Ta2CoSi2 (C2/m)

The starting structure is a calculated one from the Alexandria database (agm002186018).

r2SCAN: meta-GGA DFT (our DFT code), gave the structure
HSE06: hybrid DFT (our DFT code), at the r2SCAN geometry
PBEsol: plane-wave DFT (our DFT code), relaxed for itself
SevenNet-0: machine-learned potential, relaxed for itself

Computing times, on virtual CPUs of a shared AMD EPYC server
Method | k-points | One run
r2SCAN (our DFT code) | 10×10×4 | 2.1 min on 1 CPU
r2SCAN (VASP) | 10×10×4 | not given
PBEsol (our DFT code) | 10×10×4 | 74 s on 1 CPU
r2SCAN (our DFT code, second run) | 10×10×4 | 87 s on 1 CPU
HSE06 (our DFT code) | 10×10×4 | 2.7 min on 8 CPUs
SevenNet-0 | n/a | under 1 s on 1 CPU
One run is the wall time to compute the 10-atom cell from scratch, at fixed geometry with those k-points, plus any analysis of its bands, orbitals and charges, which differs between methods.

The properties listed below are for a state with no moment on Co. HSE06 tends to make a metal's bands too wide and its moments too large, so a GGA is often nearer to measurement. The density of states is a broadened average over interpolated bands, and can be 20% or more from the value at the Fermi level itself.

{"space_group": "C2/m (No. 12)", "abc_angstrom": [9.606, 3.659, 9.023], "angles": [90, 118.84, 90], "sites": [["Si", "4i", 0.6421, 0, 0.0663], ["Si", "4i", 0.5181, 0, 0.3806], ["Co", "4i", 0.286, 0, 0.1351], ["Ta", "4i", 0.0166, 0, 0.1799], ["Ta", "4i", 0.1917, 0, 0.6037]]}

At 0 K, PBEsol finds no imaginary vibration at the zone centre.

Property | r2SCAN | HSE06 | PBEsol | SevenNet-0
Formation energy (eV/atom) | −0.600 | n/a | −0.682 | −0.657
Volume per atom (Å³) | 13.89 | n/a | 13.79 | 14.06
Bulk modulus (GPa) | n/a | n/a | 235 | 213
Density of states at E_F (states/eV per atom) | 0.44 | 0.26 | 0.49 | n/a
Shear modulus (GPa) | n/a | n/a | 117 | 47
Debye temperature from elasticity (K) | n/a | n/a | 443 | 284
Highest phonon at Γ (cm⁻¹) | n/a | n/a | 502 | 434

It has no band gap in r2SCAN, and the states at the Fermi level are mainly Ta d and Co d. It has none in HSE06 either.